Relaxed structures: Ta3NbC2

The amount of B in Ta3NbC2 was varied, by putting it in place of one C atom (site 2 of 4) in cells of 48, 24 and 12 atoms. In each cell the atoms and the lattice relaxed.

Ta3NbC2 (P2/m), relaxed in PBEsol (VASP):
{"group": "P2/m", "cell": {"a": 5.368, "b": 3.101, "c": 9.855, "beta": 90.06}, "sites": [["C", "1a", 0, 0, 0], ["C", "1c", 0, 0, 0.5], ["C", "1e", 0.5, 0.5, 0], ["C", "1h", 0.5, 0.5, 0.5], ["Nb", "2m", 0.3334, 0, 0.3739], ["Ta", "2m", 0.333, 0, 0.8734], ["Ta", "2n", 0.1669, 0.5, 0.1262], ["Ta", "2n", 0.1673, 0.5, 0.626]]}

B substituting for C (site 2 of 4) in Ta3NbC2 (P2/m), 6.25% B, relaxed in r2SCAN (VASP):
{"group": "C2/m", "cell": {"a": 10.814, "b": 12.483, "c": 11.298, "beta": 118.56}, "sites": [["B", "2c", 0, 0, 0.5], ["C", "2d", 0, 0.5, 0.5], ["C", "4e", 0.25, 0.25, 0], ["C", "4g", 0, 0.1249, 0], ["C", "4g", 0, 0.3748, 0], ["C", "4h", 0, 0.2504, 0.5], ["C", "4i", 0.2496, 0.5, 0.9996], ["C", "8j", 0.2497, 0.3749, 0.4999], ["Nb", "4i", 0.1042, 0.5, 0.3733], ["Nb", "4i", 0.1043, 0, 0.372], ["Nb", "8j", 0.1032, 0.2494, 0.3734], ["Ta", "4i", 0.1464, 0.5, 0.1262], ["Ta", "4i", 0.1467, 0, 0.1267], ["Ta", "8j", 0.1035, 0.3749, 0.8735], ["Ta", "8j", 0.1042, 0.1249, 0.8743], ["Ta", "8j", 0.1462, 0.3753, 0.626], ["Ta", "8j", 0.1465, 0.2497, 0.1266], ["Ta", "8j", 0.1485, 0.1265, 0.6278]]}

B substituting for C (site 2 of 4) in Ta3NbC2 (P2/m), 6.25% B, relaxed in PBEsol (VASP):
{"group": "C2/m", "cell": {"a": 10.751, "b": 12.409, "c": 11.238, "beta": 118.53}, "sites": [["B", "2c", 0, 0, 0.5], ["C", "2d", 0, 0.5, 0.5], ["C", "4e", 0.25, 0.25, 0], ["C", "4g", 0, 0.1248, 0], ["C", "4g", 0, 0.3748, 0], ["C", "4h", 0, 0.2503, 0.5], ["C", "4i", 0.2496, 0.5, 0.9995], ["C", "8j", 0.2498, 0.375, 0.4999], ["Nb", "4i", 0.1046, 0.5, 0.374], ["Nb", "4i", 0.1048, 0, 0.3724], ["Nb", "8j", 0.1036, 0.2493, 0.3742], ["Ta", "4i", 0.1463, 0.5, 0.1259], ["Ta", "4i", 0.1466, 0, 0.1265], ["Ta", "8j", 0.1035, 0.3748, 0.8736], ["Ta", "8j", 0.1042, 0.1249, 0.8745], ["Ta", "8j", 0.1461, 0.3753, 0.6258], ["Ta", "8j", 0.1464, 0.2497, 0.1263], ["Ta", "8j", 0.1487, 0.1267, 0.628]]}

B substituting for C (site 2 of 4) in Ta3NbC2 (P2/m), 12.5% B, relaxed in r2SCAN (VASP):
{"group": "C2/m", "cell": {"a": 10.818, "b": 6.249, "c": 11.316, "beta": 118.54}, "sites": [["B", "2d", 0, 0.5, 0.5], ["C", "2c", 0, 0, 0.5], ["C", "4f", 0.25, 0.25, 0.5], ["C", "4g", 0, 0.25, 0], ["C", "4i", 0.25, 0.5, 0.9999], ["Nb", "4i", 0.1036, 0, 0.3735], ["Nb", "4i", 0.1037, 0.5, 0.372], ["Ta", "4i", 0.1465, 0.5, 0.1261], ["Ta", "4i", 0.1466, 0, 0.1265], ["Ta", "8j", 0.1037, 0.2499, 0.8741], ["Ta", "8j", 0.1483, 0.2476, 0.6277]]}

B substituting for C (site 2 of 4) in Ta3NbC2 (P2/m), 12.5% B, relaxed in PBEsol (VASP):
{"group": "C2/m", "cell": {"a": 10.753, "b": 6.211, "c": 11.255, "beta": 118.53}, "sites": [["B", "2d", 0, 0.5, 0.5], ["C", "2c", 0, 0, 0.5], ["C", "4f", 0.25, 0.25, 0.5], ["C", "4g", 0, 0.25, 0], ["C", "4i", 0.2499, 0.5, 0.9999], ["Nb", "4i", 0.104, 0, 0.3744], ["Nb", "4i", 0.1041, 0.5, 0.3723], ["Ta", "4i", 0.1464, 0.5, 0.1259], ["Ta", "4i", 0.1465, 0, 0.1263], ["Ta", "8j", 0.1037, 0.2499, 0.8741], ["Ta", "8j", 0.1485, 0.2474, 0.6279]]}

B substituting for C (site 2 of 4) in Ta3NbC2 (P2/m), 25% B, relaxed in r2SCAN (VASP):
12
Lattice="0 -3.1311 0 -5.4198 0 -0.0013 -0.0024 0 -9.9677" pbc="T T T"
Ta -4.521 -1.566 -8.718
Ta -1.809 0 -8.714
Ta -0.929 -1.566 -6.277
Nb -3.602 0 -6.253
C -2.711 -1.566 -4.985
B -0.001 0 -4.984
Ta -4.493 -1.566 -3.692
Nb -1.82 0 -3.716
Ta -0.901 -1.566 -1.251
Ta -3.614 0 -1.255
C -2.71 -1.566 -0.001
C 0 0 0

B substituting for C (site 2 of 4) in Ta3NbC2 (P2/m), 25% B, relaxed in PBEsol (VASP):
12
Lattice="0 -3.1105 0 -5.3872 0 -0.0024 -0.0044 0 -9.9119" pbc="T T T"
Ta -4.496 -1.555 -8.67
Ta -1.8 0 -8.668
Ta -0.925 -1.555 -6.247
Nb -3.578 0 -6.215
C -2.696 -1.555 -4.957
B -0.002 0 -4.956
Ta -4.466 -1.555 -3.667
Nb -1.813 0 -3.699
Ta -0.895 -1.555 -1.244
Ta -3.592 0 -1.246
C -2.694 -1.555 -0.001
C 0 0 0
